NiPtCu6 (I4mm)

NiPtCu6 was built from PtCu3 (I4/mmm) by making a 1 + 1 superlattice of Pt and Ni (001) planes.

r2SCAN: meta-GGA DFT (VASP), gave the structure
PET-OMat-S: machine-learned potential, relaxed for itself
PBEsol: all-electron DFT (FLEUR), at the r2SCAN geometry

Computing times, on virtual CPUs of a shared Intel Xeon server
Method | k-points | One run
r2SCAN (VASP) | 10×10×10 | not given
PBEsol (FLEUR) | 10×10×10 | 9 min on 4 CPUs
v2-sregTM (VASP) | 10×10×10 | not given
LAK (VASP) | 10×10×10 | not given
PET-OMat-S | n/a | under 1 s on 1 CPU
One run is the wall time to compute the 8-atom cell from scratch, at fixed geometry with those k-points, plus any analysis of its bands, orbitals and charges, which differs between methods.

The properties listed below are for a state with no moment on Ni. Optical values are for the mean permittivity over polarisations, from direct transitions, broadened by 0.1 eV or more, and lack excitons, local fields and phonons. They have a k-mesh of their own (14×14×14), which can leave them a few per cent off. Free electrons have Gaussian fillings of 0.2 eV here, and an assumed damping of 0.1 eV. In tests on known metals, the reflectance of orange or red light was typically 5 points off, but up to 30 in coloured ones such as copper and gold. In tests on known crystals, the index and extinction at 193 nm were typically 0.1 off, and at times 0.6. The density of states is a broadened average over interpolated bands, and can be 20% or more from the value at the Fermi level itself.

data_NiPtCu6
_symmetry_space_group_name_H-M 'I4mm'
_symmetry_Int_Tables_number 107
_cell_length_a 3.671
_cell_length_b 3.671
_cell_length_c 14.086
_cell_angle_alpha 90
_cell_angle_beta 90
_cell_angle_gamma 90
loop_
_atom_site_label
_atom_site_fract_x
_atom_site_fract_y
_atom_site_fract_z
Cu1 0 0.5 0.0058
Cu2 0 0.5 0.2442
Cu3 0 0 0.3747
Cu4 0 0 0.6253
Ni1 0 0 0.125
Pt1 0 0 0.875

Property | Method and value
Formation energy (eV/atom) | r2SCAN gives −0.064, PET-OMat-S gives −0.060
Volume per atom (Å³) | r2SCAN gives 11.86, PET-OMat-S gives 12.18
Reflectance at 589 nm (%) | r2SCAN gives 65.6
Refractive index at 589 nm | r2SCAN gives 2.20
Extinction coefficient at 193 nm | r2SCAN gives 1.83
Bulk modulus (GPa) | PET-OMat-S gives 164
Density of states within 0.4 eV of E_F (states/eV per atom) | r2SCAN gives 0.38, PBEsol gives 0.44

It has no band gap in r2SCAN, and the states at the Fermi level are mainly Cu d and Ni d.

At 0 K, PET-OMat-S finds no imaginary vibration in a supercell of 32 atoms.